Relaxed structures: Nb2Ru2Au

In Nb2Ru2Au, one Au atom in 6 was replaced by Ni, Cu or Pt. All runs used one cell of 30 atoms, in which the atoms and the lattice relaxed.

Nb2Ru2Au (P4/mbm), relaxed in r2SCAN+rVV10:
{"group": "P4/mbm", "cell": {"a": 7.33, "c": 3.038}, "sites": [["Au", "2b", 0, 0, 0.5], ["Nb", "4g", 0.1622, 0.6622, 0], ["Ru", "4h", 0.1373, 0.3627, 0.5]]}

Nb2Ru2Au (P4/mbm), relaxed in HSE06:
{"group": "P4/mbm", "cell": {"a": 7.323, "c": 3.034}, "sites": [["Au", "2b", 0, 0, 0.5], ["Nb", "4g", 0.1612, 0.6612, 0], ["Ru", "4h", 0.1372, 0.3628, 0.5]]}

Ni substituting for Au in Nb2Ru2Au (P4/mbm), 1 in 6, relaxed in r2SCAN:
{"group": "P4/m", "cell": {"a": 7.325, "c": 9.147}, "sites": [["Au", "1c", 0.5, 0.5, 0], ["Au", "2g", 0, 0, 0.3247], ["Au", "2h", 0.5, 0.5, 0.3322], ["Nb", "4k", 0.1588, 0.6648, 0.5], ["Nb", "8l", 0.1546, 0.6705, 0.1656], ["Ni", "1a", 0, 0, 0], ["Ru", "4j", 0.1373, 0.3616, 0], ["Ru", "8l", 0.1388, 0.3644, 0.3334]]}

Ni substituting for Au in Nb2Ru2Au (P4/mbm), 1 in 6, relaxed in PBEsol:
{"group": "P4/m", "cell": {"a": 7.276, "c": 9.079}, "sites": [["Au", "1c", 0.5, 0.5, 0], ["Au", "2g", 0, 0, 0.3251], ["Au", "2h", 0.5, 0.5, 0.3324], ["Nb", "4k", 0.1599, 0.6651, 0.5], ["Nb", "8l", 0.1565, 0.6696, 0.1656], ["Ni", "1a", 0, 0, 0], ["Ru", "4j", 0.1367, 0.3612, 0], ["Ru", "8l", 0.1382, 0.3639, 0.3333]]}

Ni substituting for Au in Nb2Ru2Au (P4/mbm), 1 in 6, relaxed in r2SCAN+rVV10:
{"group": "P4/m", "cell": {"a": 7.301, "c": 9.121}, "sites": [["Au", "1c", 0.5, 0.5, 0], ["Au", "2g", 0, 0, 0.325], ["Au", "2h", 0.5, 0.5, 0.3322], ["Nb", "4k", 0.1591, 0.6652, 0.5], ["Nb", "8l", 0.1552, 0.6706, 0.1656], ["Ni", "1a", 0, 0, 0], ["Ru", "4j", 0.1373, 0.3617, 0], ["Ru", "8l", 0.1388, 0.3645, 0.3334]]}

Ni substituting for Au in Nb2Ru2Au (P4/mbm), 1 in 6, relaxed in HSE06:
{"group": "P4/m", "cell": {"a": 7.294, "c": 9.104}, "sites": [["Au", "1c", 0.5, 0.5, 0], ["Au", "2g", 0, 0, 0.327], ["Au", "2h", 0.5, 0.5, 0.3321], ["Nb", "4k", 0.1583, 0.6638, 0.5], ["Nb", "8l", 0.1541, 0.6696, 0.1655], ["Ni", "1a", 0, 0, 0], ["Ru", "4j", 0.1366, 0.3614, 0], ["Ru", "8l", 0.1381, 0.3641, 0.3333]]}

Cu substituting for Au in Nb2Ru2Au (P4/mbm), 1 in 6, relaxed in r2SCAN:
{"group": "P4/m", "cell": {"a": 7.34, "c": 9.132}, "sites": [["Au", "1c", 0.5, 0.5, 0], ["Au", "2g", 0, 0, 0.322], ["Au", "2h", 0.5, 0.5, 0.3331], ["Cu", "1a", 0, 0, 0], ["Nb", "4k", 0.1636, 0.6605, 0.5], ["Nb", "8l", 0.1644, 0.6593, 0.1665], ["Ru", "4j", 0.1326, 0.3561, 0], ["Ru", "8l", 0.1354, 0.3602, 0.3331]]}

Cu substituting for Au in Nb2Ru2Au (P4/mbm), 1 in 6, relaxed in PBEsol:
{"group": "P4/m", "cell": {"a": 7.292, "c": 9.063}, "sites": [["Au", "1c", 0.5, 0.5, 0], ["Au", "2g", 0, 0, 0.3236], ["Au", "2h", 0.5, 0.5, 0.3333], ["Cu", "1a", 0, 0, 0], ["Nb", "4k", 0.1634, 0.6618, 0.5], ["Nb", "8l", 0.1648, 0.6598, 0.1665], ["Ru", "4j", 0.1329, 0.3564, 0], ["Ru", "8l", 0.1357, 0.3605, 0.3331]]}

Cu substituting for Au in Nb2Ru2Au (P4/mbm), 1 in 6, relaxed in r2SCAN+rVV10:
{"group": "P4/m", "cell": {"a": 7.315, "c": 9.109}, "sites": [["Au", "1c", 0.5, 0.5, 0], ["Au", "2g", 0, 0, 0.3223], ["Au", "2h", 0.5, 0.5, 0.3332], ["Cu", "1a", 0, 0, 0], ["Nb", "4k", 0.1639, 0.6609, 0.5], ["Nb", "8l", 0.165, 0.6595, 0.1665], ["Ru", "4j", 0.1323, 0.3559, 0], ["Ru", "8l", 0.1353, 0.3603, 0.3331]]}

Cu substituting for Au in Nb2Ru2Au (P4/mbm), 1 in 6, relaxed in HSE06:
{"group": "P4/m", "cell": {"a": 7.311, "c": 9.097}, "sites": [["Au", "1c", 0.5, 0.5, 0], ["Au", "2g", 0, 0, 0.3252], ["Au", "2h", 0.5, 0.5, 0.3332], ["Cu", "1a", 0, 0, 0], ["Nb", "4k", 0.1627, 0.6599, 0.5], ["Nb", "8l", 0.1636, 0.6584, "1/6"], ["Ru", "4j", 0.1331, 0.3569, 0], ["Ru", "8l", 0.1357, 0.3605, 0.3329]]}

Pt substituting for Au in Nb2Ru2Au (P4/mbm), 1 in 6, relaxed in r2SCAN:
{"group": "P4/m", "cell": {"a": 7.335, "c": 9.151}, "sites": [["Au", "1c", 0.5, 0.5, 0], ["Au", "2g", 0, 0, 0.3319], ["Au", "2h", 0.5, 0.5, 0.3324], ["Nb", "4k", 0.1588, 0.6647, 0.5], ["Nb", "8l", 0.1544, 0.6713, 0.1658], ["Pt", "1a", 0, 0, 0], ["Ru", "4j", 0.1397, 0.3662, 0], ["Ru", "8l", 0.1394, 0.3654, 0.3335]]}

Pt substituting for Au in Nb2Ru2Au (P4/mbm), 1 in 6, relaxed in PBEsol:
{"group": "P4/m", "cell": {"a": 7.287, "c": 9.08}, "sites": [["Au", "1c", 0.5, 0.5, 0], ["Au", "2g", 0, 0, 0.3316], ["Au", "2h", 0.5, 0.5, 0.3326], ["Nb", "4k", 0.1596, 0.665, 0.5], ["Nb", "8l", 0.1561, 0.6705, 0.1659], ["Pt", "1a", 0, 0, 0], ["Ru", "4j", 0.1392, 0.3656, 0], ["Ru", "8l", 0.139, 0.3651, 0.3335]]}

Pt substituting for Au in Nb2Ru2Au (P4/mbm), 1 in 6, relaxed in r2SCAN+rVV10:
{"group": "P4/m", "cell": {"a": 7.31, "c": 9.124}, "sites": [["Au", "1c", 0.5, 0.5, 0], ["Au", "2g", 0, 0, 0.3319], ["Au", "2h", 0.5, 0.5, 0.3324], ["Nb", "4k", 0.1591, 0.6651, 0.5], ["Nb", "8l", 0.155, 0.6713, 0.1658], ["Pt", "1a", 0, 0, 0], ["Ru", "4j", 0.1398, 0.3663, 0], ["Ru", "8l", 0.1395, 0.3655, 0.3335]]}

Pt substituting for Au in Nb2Ru2Au (P4/mbm), 1 in 6, relaxed in HSE06:
{"group": "P4/m", "cell": {"a": 7.303, "c": 9.111}, "sites": [["Au", "1c", 0.5, 0.5, 0], ["Au", "2g", 0, 0, 0.332], ["Au", "2h", 0.5, 0.5, 0.3323], ["Nb", "4k", 0.1584, 0.6637, 0.5], ["Nb", "8l", 0.1538, 0.6705, 0.1658], ["Pt", "1a", 0, 0, 0], ["Ru", "4j", 0.1394, 0.3659, 0], ["Ru", "8l", 0.1389, 0.365, 0.3334]]}
